Relaxed structures: Mg3IrO6

Biaxial strain was applied to Mg3IrO6 in the (0001) plane. Positive strain is tensile. Indices refer to the conventional cell of the ordered crystal (R-3). The atoms and the rest of the lattice relaxed, so that the only stress is the imposed one.

Mg3IrO6 (R-3), relaxed in PBEsol (VASP):
{"group": "R-3", "cell": {"a": 8.581, "c": 10.156}, "sites": [["Ir", "3a", 0, 0, 0], ["Ir", "3b", 0, 0, 0.5], ["Mg", "18f", 0.0417, 0.7744, 0.2061], ["O", "18f", 0.0213, 0.8215, 0.3981], ["O", "18f", 0.0227, 0.8351, 0.8828]]}

Mg3IrO6 (R-3), relaxed in AM05 (Quantum ESPRESSO):
{"group": "R-3", "cell": {"a": 8.607, "c": 10.191}, "sites": [["Ir", "3a", 0, 0, 0], ["Ir", "3b", 0, 0, 0.5], ["Mg", "18f", 0.0416, 0.7745, 0.2062], ["O", "18f", 0.022, 0.8231, 0.3984], ["O", "18f", 0.0227, 0.8356, 0.8836]]}

Mg3IrO6 (R-3), relaxed in revTPSS (VASP):
{"group": "R-3", "cell": {"a": 8.618, "c": 10.193}, "sites": [["Ir", "3a", 0, 0, 0], ["Ir", "3b", 0, 0, 0.5], ["Mg", "18f", 0.0419, 0.7744, 0.2058], ["O", "18f", 0.0202, 0.8205, 0.3979], ["O", "18f", 0.0227, 0.835, 0.8824]]}

Mg3IrO6 (R-3), -2% biaxial strain in the (0001) plane, relaxed in r2SCAN (VASP):
{"group": "R-3", "cell": {"a": 8.406, "c": 10.35}, "sites": [["Ir", "3a", 0, 0, 0], ["Ir", "3b", 0, 0, 0.5], ["Mg", "18f", 0.0422, 0.2647, 0.2087], ["O", "18f", 0.0195, 0.2014, 0.3983], ["O", "18f", 0.0233, 0.1891, 0.8829]]}

Mg3IrO6 (R-3), -2% biaxial strain in the (0001) plane, relaxed in PBEsol (VASP):
{"group": "R-3", "cell": {"a": 8.41, "c": 10.373}, "sites": [["Ir", "3a", 0, 0, 0], ["Ir", "3b", 0, 0, 0.5], ["Mg", "18f", 0.0424, 0.2647, 0.2089], ["O", "18f", 0.0193, 0.2008, 0.3986], ["O", "18f", 0.0236, 0.1891, 0.8836]]}

Mg3IrO6 (R-3), -1% biaxial strain in the (0001) plane, relaxed in r2SCAN (VASP):
{"group": "R-3", "cell": {"a": 8.492, "c": 10.243}, "sites": [["Ir", "3a", 0, 0, 0], ["Ir", "3b", 0, 0, 0.5], ["Mg", "18f", 0.0418, 0.7758, 0.2073], ["O", "18f", 0.0204, 0.8196, 0.3981], ["O", "18f", 0.0228, 0.8345, 0.8825]]}

Mg3IrO6 (R-3), -1% biaxial strain in the (0001) plane, relaxed in PBEsol (VASP):
{"group": "R-3", "cell": {"a": 8.495, "c": 10.265}, "sites": [["Ir", "3a", 0, 0, 0], ["Ir", "3b", 0, 0, 0.5], ["Mg", "18f", 0.042, 0.776, 0.2075], ["O", "18f", 0.0204, 0.8201, 0.3984], ["O", "18f", 0.0231, 0.8348, 0.8832]]}

Mg3IrO6 (R-3), +1% biaxial strain in the (0001) plane, relaxed in r2SCAN (VASP):
{"group": "R-3", "cell": {"a": 8.663, "c": 10.033}, "sites": [["Ir", "3a", 0, 0, 0], ["Ir", "3b", 0, 0, 0.5], ["Mg", "18f", 0.0412, 0.7729, 0.2046], ["O", "18f", 0.0219, 0.8222, 0.3976], ["O", "18f", 0.0219, 0.835, 0.8817]]}

Mg3IrO6 (R-3), +1% biaxial strain in the (0001) plane, relaxed in PBEsol (VASP):
{"group": "R-3", "cell": {"a": 8.667, "c": 10.048}, "sites": [["Ir", "3a", 0, 0, 0], ["Ir", "3b", 0, 0, 0.5], ["Mg", "18f", 0.0414, 0.773, 0.2047], ["O", "18f", 0.0221, 0.8229, 0.3979], ["O", "18f", 0.0222, 0.8353, 0.8824]]}

Mg3IrO6 (R-3), +2% biaxial strain in the (0001) plane, relaxed in r2SCAN (VASP):
{"group": "R-3", "cell": {"a": 8.749, "c": 9.93}, "sites": [["Ir", "3a", 0, 0, 0], ["Ir", "3b", 0, 0, 0.5], ["Mg", "18f", 0.0411, 0.7717, 0.2032], ["O", "18f", 0.0215, 0.8352, 0.8814], ["O", "18f", 0.0225, 0.8233, 0.3974]]}

Mg3IrO6 (R-3), +2% biaxial strain in the (0001) plane, relaxed in PBEsol (VASP):
{"group": "R-3", "cell": {"a": 8.753, "c": 9.942}, "sites": [["Ir", "3a", 0, 0, 0], ["Ir", "3b", 0, 0, 0.5], ["Mg", "18f", 0.0413, 0.7717, 0.2033], ["O", "18f", 0.0218, 0.8356, 0.8821], ["O", "18f", 0.0228, 0.8241, 0.3976]]}

Mg3IrO6 (R-3), +2% biaxial strain in the (0001) plane, relaxed in AM05 (Quantum ESPRESSO):
{"group": "R-3", "cell": {"a": 8.779, "c": 9.983}, "sites": [["Ir", "3a", 0, 0, 0], ["Ir", "3b", 0, 0, 0.5], ["Mg", "18f", 0.0413, 0.7719, 0.2034], ["O", "18f", 0.0219, 0.8363, 0.8829], ["O", "18f", 0.0236, 0.8257, 0.3979]]}

Mg3IrO6 (R-3), +2% biaxial strain in the (0001) plane, relaxed in revTPSS (VASP):
{"group": "R-3", "cell": {"a": 8.791, "c": 9.977}, "sites": [["Ir", "3a", 0, 0, 0], ["Ir", "3b", 0, 0, 0.5], ["Mg", "18f", 0.0414, 0.7718, 0.2028], ["O", "18f", 0.0217, 0.8232, 0.3974], ["O", "18f", 0.0218, 0.8355, 0.8816]]}

Mg3IrO6 (R-3), +2% biaxial strain in the (0001) plane, other dimensions held, relaxed in r2SCAN (VASP):
{"group": "R-3", "cell": {"a": 8.749, "c": 10.137}, "sites": [["Ir", "3a", 0, 0, 0], ["Ir", "3b", 0, 0, 0.5], ["Mg", "18f", 0.0408, 0.773, 0.2054], ["O", "18f", 0.0215, 0.8355, 0.8824], ["O", "18f", 0.0242, 0.8248, 0.3984]]}

Mg3IrO6 (R-3), +2% biaxial strain in the (0001) plane, other dimensions held, relaxed in PBEsol (VASP):
{"group": "R-3", "cell": {"a": 8.753, "c": 10.156}, "sites": [["Ir", "3a", 0, 0, 0], ["Ir", "3b", 0, 0, 0.5], ["Mg", "18f", 0.0409, 0.7731, 0.2055], ["O", "18f", 0.0219, 0.836, 0.8831], ["O", "18f", 0.0246, 0.8255, 0.3987]]}
